Relaxed structures: CaCdS2O8

In CaCdS2O8, every Ca atom was replaced by Mg, Zn or Sr. Each began in the structure of CaCdS2O8, and the atoms and the lattice relaxed within its symmetry.

SrCdS2O8 (Amm2), held on the lattice of CaCdS2O8, relaxed in PBEsol (VASP):
{"group": "Amm2", "cell": {"a": 6.929, "b": 6.901, "c": 6.214}, "sites": [["Cd", "2a", 0, 0, 0.6482], ["O", "4c", 0.168, 0, 0.2932], ["O", "4c", 0.3277, 0, 0.7093], ["O", "4d", 0, 0.1736, 0.0053], ["O", "4e", 0.5, 0.1717, 0.9924], ["S", "2a", 0, 0, 0.1484], ["S", "2b", 0.5, 0, 0.8517], ["Sr", "2b", 0.5, 0, 0.3513]]}
